Relaxed structures: InGaP2

In InGaP2, one In atom in 8 (site 1 of 2) was replaced by Zn, Hg or Pb. All runs used one cell of 32 atoms, in which the atoms and the lattice relaxed.

InGaP2 (R3m), relaxed in PBEsol (VASP):
{"group": "R3m", "cell": {"a": 3.999, "c": 39.341}, "sites": [["Ga", "3a", 0, 0, 0.0024], ["Ga", "3a", 0, 0, 0.7475], ["In", "3a", 0, 0, 0.2522], ["In", "3a", 0, 0, 0.4972], ["P", "3a", 0, 0, 0.188], ["P", "3a", 0, 0, 0.4326], ["P", "3a", 0, 0, 0.6875], ["P", "3a", 0, 0, 0.9428]]}

Zn substituting for In (site 1 of 2) in InGaP2 (R3m), 1 in 8, relaxed in PBEsol (VASP):
{"group": "R3m", "cell": {"a": 7.93, "c": 39.261}, "sites": [["Ga", "3a", 0, 0, 0.4977], ["Ga", "3a", 0, 0, 0.7529], ["Ga", "9b", 0.1668, 0.3336, 0.0861], ["Ga", "9b", 0.167, 0.334, 0.8322], ["In", "3a", 0, 0, 0.0029], ["In", "9b", 0.0071, 0.5036, 0.0024], ["In", "9b", 0.1694, 0.3388, 0.5806], ["P", "3a", 0, 0, 0.0674], ["P", "3a", 0, 0, 0.3077], ["P", "3a", 0, 0, 0.5573], ["P", "3a", 0, 0, 0.8132], ["P", "9b", 0.0005, 0.5002, 0.0671], ["P", "9b", 0.0005, 0.5003, 0.8127], ["P", "9b", 0.0011, 0.5005, 0.3115], ["P", "9b", 0.1762, 0.3525, 0.8917], ["Zn", "3a", 0, 0, 0.2479]]}

Hg substituting for In (site 1 of 2) in InGaP2 (R3m), 1 in 8, spin-polarized, relaxed in PBEsol (VASP):
{"group": "R3m", "cell": {"a": 7.962, "c": 39.533}, "sites": [["Ga", "3a", 0, 0, 0.2472], ["Ga", "3a", 0, 0, 0.5025], ["Ga", "9b", 0, 0.5, 0.2474], ["Ga", "9b", 0.1671, 0.3341, 0.8356], ["Hg", "3a", 0, 0, 0.7501], ["In", "3a", 0, 0, 0.9972], ["In", "9b", 0.0021, 0.5011, 0.7524], ["In", "9b", 0.1671, 0.3343, 0.3301], ["P", "3a", 0, 0, 0.1878], ["P", "3a", 0, 0, 0.443], ["P", "3a", 0, 0, 0.6878], ["P", "3a", 0, 0, 0.9328], ["P", "9b", 0.0007, 0.5003, 0.9325], ["P", "9b", 0.0043, 0.5022, 0.4431], ["P", "9b", 0.1668, 0.3336, 0.521], ["P", "9b", 0.167, 0.3339, 0.0217]]}

Pb substituting for In (site 1 of 2) in InGaP2 (R3m), 1 in 8, relaxed in PBEsol (VASP):
{"group": "R3m", "cell": {"a": 8.037, "c": 39.54}, "sites": [["Ga", "3a", 0, 0, 0.2474], ["Ga", "3a", 0, 0, 0.5031], ["Ga", "9b", 0.0001, 0.5, 0.2476], ["Ga", "9b", 0.1671, 0.3341, 0.8372], ["In", "3a", 0, 0, 0.9969], ["In", "9b", 0.0039, 0.5019, 0.9962], ["In", "9b", 0.168, 0.336, 0.0852], ["P", "3a", 0, 0, 0.1879], ["P", "3a", 0, 0, 0.4432], ["P", "3a", 0, 0, 0.6844], ["P", "3a", 0, 0, 0.9324], ["P", "9b", 0.0001, 0.5001, 0.6878], ["P", "9b", 0.0002, 0.5001, 0.1876], ["P", "9b", 0.001, 0.5005, 0.932], ["P", "9b", 0.1726, 0.3451, 0.7775], ["Pb", "3a", 0, 0, 0.7518]]}
